Relaxed structures: ScTaO4

The amount of N in ScTaO4 was varied, by putting it in place of one O atom (site 4 of 4) in cells of 24 and 12 atoms. In each cell the atoms and the lattice relaxed.

N substituting for O (site 4 of 4) in ScTaO4 (P21), 6.25% N, spin-polarized, relaxed in r2SCAN (VASP) (doubtful: the result may have an error that comes from the set-up or the analysis):
24
Lattice="4.164 0.0104 5.2071 -5.0011 5.0636 0.0002 -5.031 -5.0932 0.0038" pbc="T T T"
Sc -6.396 -2.38 0.223
Sc -6.452 2.701 0.197
O -4.599 -3.365 0.592
O -4.653 1.757 0.563
O -2.958 -1.221 1.3
O -2.948 3.834 1.263
O -2.431 1.223 1.515
N -7.401 1.223 1.573
O -5.628 -1.607 2.121
O -0.616 -1.585 2.138
Ta -4.001 -2.834 2.426
Ta -4.024 2.245 2.365
Ta -6.91 -0.34 2.822
Ta -1.869 -0.266 2.831
O -5.282 0.931 3.044
O -0.246 0.95 3.07
O -3.409 -1.365 3.715
O 1.575 -1.358 3.694
O -2.947 1.246 3.921
O -2.925 -3.816 3.968
O -1.196 -0.798 4.625
O -1.198 4.269 4.628
Sc -4.491 0.109 4.936
Sc 0.556 0.184 5.008

N substituting for O (site 4 of 4) in ScTaO4 (P21), 6.25% N, spin-polarized, relaxed in PBEsol (VASP) (doubtful: the result may have an error that comes from the set-up or the analysis):
24
Lattice="4.1236 0.0159 5.1577 -4.9681 5.0596 0.018 -4.9983 -5.0896 0.0113" pbc="T T T"
Sc -6.355 -2.365 0.234
Sc -6.426 2.706 0.22
O -4.557 -3.343 0.568
O -4.629 1.766 0.551
O -2.957 -1.215 1.304
O -2.945 3.814 1.267
O -2.411 1.218 1.492
N -7.372 1.215 1.559
O -5.604 -1.625 2.13
O -0.627 -1.603 2.136
Ta -3.963 -2.83 2.417
Ta -3.994 2.246 2.355
Ta -6.875 -0.335 2.818
Ta -1.864 -0.263 2.817
O -5.255 0.912 3.013
O -0.241 0.933 3.032
O -3.395 -1.363 3.715
O 1.547 -1.352 3.674
O -2.9 -3.806 3.942
O -2.935 1.253 3.891
O -1.2 -0.774 4.617
O -1.205 4.286 4.624
Sc -4.461 0.12 4.926
Sc 0.546 0.205 4.972

N substituting for O (site 4 of 4) in ScTaO4 (P21), 12.5% N, spin-polarized, relaxed in r2SCAN (VASP) (doubtful: the result may have an error that comes from the set-up or the analysis):
12
Lattice="5.0267 0.0348 0.0072 0.0351 5.0822 -0.0108 -0.8443 -0.0171 5.2531" pbc="T T T"
Sc 3.646 2.744 0.205
O 0.435 1.72 0.612
O 2.1 3.925 1.265
N 2.659 1.31 1.621
O 4.458 3.552 2.097
Ta 1 2.249 2.441
Ta 3.164 4.795 2.826
O -0.273 0.963 3.108
O 1.632 3.72 3.71
O 2.087 1.255 4.011
O 3.877 4.252 4.62
Sc 0.52 0.114 4.981

N substituting for O (site 4 of 4) in ScTaO4 (P21), 12.5% N, spin-polarized, relaxed in PBEsol (VASP) (doubtful: the result may have an error that comes from the set-up or the analysis):
12
Lattice="4.985 0.0293 -0.0072 0.0292 5.0812 0.0016 -0.8523 -0.0034 5.2094" pbc="T T T"
Sc 3.6 2.751 0.203
O 0.428 1.743 0.577
O 2.048 3.898 1.27
N 2.618 1.29 1.569
O 4.396 3.524 2.093
Ta 1.01 2.257 2.415
Ta 3.127 4.8 2.807
O -0.27 0.946 3.054
O 1.6 3.728 3.707
O 2.073 1.272 3.961
O 3.823 4.289 4.612
Sc 0.518 0.143 4.954
